Crystal record: Ca2ZnSi (Amm2)

This crystal was built from Ca2GaSi (Amm2) by replacing Ga by Zn.

How was it computed?
We optimised the atoms and lattice with plane-wave r2SCAN in our DFT code, keeping the symmetry. For comparison we relaxed it with PBEsol (our DFT code).

Computing times, on virtual CPUs of a shared AMD EPYC server
Method | k-points | One run
r2SCAN (our DFT code) | 9×9×9 | 58 s on 1 CPU
PBEsol (our DFT code) | 9×9×9 | 29 s on 1 CPU
SCAN (VASP) | 9×9×9 | not given
r2SCAN-L (VASP) | 9×9×9 | not given
HSE06 (our DFT code) | 7×7×7 | 82 s on 2 CPUs
HISS (our DFT code) | 7×7×7 | 77 s on 2 CPUs
One run is the wall time to compute the 4-atom cell from scratch, at fixed geometry with those k-points, plus any analysis of its bands, orbitals and charges, which differs between methods.

The plasma energy is the unscreened one, from the bands' slopes on the Fermi surface, which was sampled on a fine grid of its own, and not on the k-mesh. It is not the plasmon's energy, which is shifted by transitions between bands. Among metals that have been measured, Drude fits to optical data mostly come within 10% of such values for simple and noble metals. They are up to about 40% lower for transition metals and their compounds, and lower still for strongly correlated ones. The mean over directions is a root mean square. The resistivity is only the part that phonons cause in a perfect, ordered crystal, by the Boltzmann equation with harmonic phonons and no thermal expansion. In tests, half of 74 compounds measured 1.1 to 2 times r2SCAN's value, or 1.2 to 2.1 times PBEsol's, in part from their defects. A quarter measured more, carbides often several times as much, and a few about a third less than was computed. The mean over directions is the inverse of the mean conductivity, and is near a polycrystal's value.

What does the calculation predict?
Formation energy (eV/atom): r2SCAN gives −0.431, PBEsol gives −0.391
Volume per atom (Å³): r2SCAN gives 25.20, PBEsol gives 24.44
Resistivity from phonons at 300 K (mean over directions), in μΩ cm: r2SCAN gives 34.4, PBEsol gives 33.8
Drude plasma energy (mean over directions), in eV: r2SCAN gives 2.78, PBEsol gives 2.76

It has no band gap in r2SCAN. It has none in HSE06 or HISS either.

What is known of its stability?
At 0 K, r2SCAN finds no imaginary vibration in a supercell of 108 atoms.

Where are the atoms?
{"space_group": "Amm2 (No. 38)", "abc_angstrom": [4.19, 4.412, 10.905], "angles": [90, 90, 90], "sites": [["Si", "2b", 0.5, 0, 0.4229], ["Ca", "2a", 0, 0, 0.999], ["Ca", "2b", 0.5, 0, 0.7167], ["Zn", "2a", 0, 0, 0.3025]]}